Relaxed structures: TiWGa6

In TiWGa6, every Ga atom was replaced by Al, In or Sn. Each began in the structure of TiWGa6, and the atoms and the lattice relaxed within its symmetry.

TiWAl6 (C2/m), held on the lattice of TiWGa6, relaxed in PBE (VASP):
{"group": "C2/m", "cell": {"a": 9.454, "b": 3.779, "c": 7.61, "beta": 113.67}, "sites": [["Al", "4i", 0.0031, 0.5, 0.2522], ["Al", "4i", 0.2479, 0, 0.8737], ["Al", "4i", 0.2485, 0.5, 0.625], ["Ti", "2c", 0, 0, 0.5], ["W", "2a", 0, 0, 0]]}
